Computed properties of Ti6WO12 (R-3)

Ti6WO12 was modelled from Ga6WO12 (R-3; itself made from In6WO12 by substitution) by replacing Ga by Ti.

Structure relaxed by PBE in the program VASP. Also run on that structure: WC (GPAW). Relaxed separately: the machine-learned potential MACE-MPA-0.

Computing times, on virtual CPUs of a shared server
Method | k-points | One run
PBE (VASP) | 5×5×5 | not given
WC (GPAW) | 5×5×5 | 4 min on 8 CPUs
MACE-MPA-0 | n/a | under 1 s on 1 CPU
One run is the wall time to compute the 19-atom cell from scratch, at fixed geometry with those k-points, plus any analysis of its bands, orbitals and charges, which differs between methods.

The density of states is a broadened average over interpolated bands, and can be 20% or more from the value at the Fermi level itself. PBE often misses the gap of magnetic compounds like this one. The spins were started parallel, and another order may lie lower.

The crystal is trigonal, R-3 (No. 148, hexagonal axes), with a = 9.160 Å, c = 8.348 Å. Its sites are O 18f (0.1904, 0.2039, 0.388), 18f (0.1881, 0.0035, 0.127); Ti 18f (0.1089, 0.4237, 0.026); W 3a (0, 0, 0).

Property | Method and value
Formation energy (eV/atom) | PBE gives −2.701
Spin moment per atom (μB) | PBE gives 0.23, WC gives 0.31
Volume per atom (Å³) | PBE gives 10.64, MACE-MPA-0 gives 10.72
Bulk modulus (GPa) | MACE-MPA-0 gives 181
Density of states within 0.4 eV of E_F (states/eV per atom) | PBE gives 0.65, WC gives 0.56

It has no band gap in PBE, and the states at the Fermi level are mainly Ti d and W d. In Quantum ESPRESSO, PBE converged to another spin state.

At 0 K, MACE-MPA-0 finds no imaginary vibration at the zone centre.